MoZrTiN3 (I4mm)

This crystal was derived from HfZrTiN3 (I4mm; itself made from TiN by substitution) by replacing Hf by Mo.

Structure relaxed by PBEsol in our DFT code. Relaxed separately: the machine-learned potential SevenNet-0.

Computing times, on virtual CPUs of a shared Intel Xeon (Granite Rapids) server
Method | k-points | One run
PBEsol (our DFT code) | 11×11×11 | 60 s on 1 CPU
r2SCAN (VASP) | 11×11×11 | not given
SevenNet-0 | n/a | under 1 s on 1 CPU
One run is the wall time to compute the 6-atom cell from scratch, at fixed geometry with those k-points, plus any analysis of its bands, orbitals and charges, which differs between methods.

A machine-learned potential finds that this structure, once disturbed, distorts and gains at least 36 meV per atom. The density of states is a broadened average over interpolated bands, and can be 20% or more from the value at the Fermi level itself. PBEsol: This metal's shear constants change too much with the k-mesh or smearing to give.

The crystal is tetragonal (I4mm). Its primitive cell in POSCAR format:
MoZrTiN3
1.0
0 -3.088 0
-3.088 0 0
1.544 -1.544 -6.5425
N Ti Zr Mo
3 1 1 1
Direct
0.8386 0.1614 0.3228
0.1616 0.8384 0.6768
0.4995 0.5005 0.0011
0.0086 0.9914 0.9827
0.3293 0.6707 0.3413
0.6624 0.3376 0.6752

Property | PBEsol | SevenNet-0
Formation energy (eV/atom) | −1.346 | −1.171
Volume per atom (Å³) | 10.40 | 10.74
Bulk modulus (GPa) | 282 | 238
Density of states at E_F (states/eV per atom) | 0.50 | n/a
Highest phonon at Γ (cm⁻¹) | 616 | 532

It has no band gap in PBEsol, and the states at the Fermi level are mainly Mo d and Ti d.

At 0 K, PBEsol finds no imaginary vibration at the zone centre, though SevenNet-0 finds it unstable, with imaginary vibration in a supercell of 24 atoms (down to 173i cm⁻¹).